Orthorhombic VNb2TaC4 from first principles

The starting structure is that of TaC (Fm-3m), with 1/2 of the Ta replaced by Nb and 1/4 of the Ta replaced by V in one ordered arrangement.

We optimised the atoms and lattice with plane-wave r2SCAN in our DFT code, keeping the symmetry. For comparison we relaxed it with PBEsol (our DFT code) and the machine-learned potential SevenNet-l3i5.

Computing times, on virtual CPUs of a shared Intel Xeon (Granite Rapids) server
Method | k-points | One run
r2SCAN (our DFT code) | 7×7×11 | 78 s on 1 CPU
r2SCAN (VASP) | 7×7×11 | not given
PBEsol (our DFT code) | 7×7×11 | 38 s on 1 CPU
r2SCAN+SOC (our DFT code) | 7×7×11 | 2.1 min on 4 CPUs
SevenNet-l3i5 | n/a | under 1 s on 1 CPU
One run is the wall time to compute the 8-atom cell from scratch, at fixed geometry with those k-points, plus any analysis of its bands, orbitals and charges, which differs between methods.

The density of states is a broadened average over interpolated bands, and can be 20% or more from the value at the Fermi level itself. The formation energy's elemental references include diamond-cubic C.

The crystal is orthorhombic (Cmmm). Its primitive cell in JSON:
{"lattice_angstrom": [[3.111, -4.4042, 0.0], [3.111, 4.4042, 0.0], [0.0, 0.0, 3.1249]], "species": ["C", "C", "C", "C", "V", "Nb", "Nb", "Ta"], "fractional": [[0.2445, 0.2445, 0.0], [0.7526, 0.2474, 0.5], [0.2474, 0.7526, 0.5], [0.7555, 0.7555, 0.0], [0.0, 0.0, 0.5], [0.0, 0.5, 0.0], [0.5, 0.0, 0.0], [0.5, 0.5, 0.5]]}

Property | r2SCAN | PBEsol | SevenNet-l3i5
Formation energy (eV/atom) | −0.641 | −0.581 | −0.500
Volume per atom (Å³) | 10.70 | 10.49 | 10.88
Bulk modulus (GPa) | n/a | 321 | 313
Density of states at E_F (states/eV per atom) | 0.37 | 0.38 | n/a
Shear modulus (GPa) | n/a | 221 | 166
Debye temperature from elasticity (K) | n/a | 737 | 647

It has no band gap in r2SCAN, and the states at the Fermi level are mainly V d and Nb d.

At 0 K, SevenNet-l3i5 finds no imaginary vibration in a supercell of 64 atoms.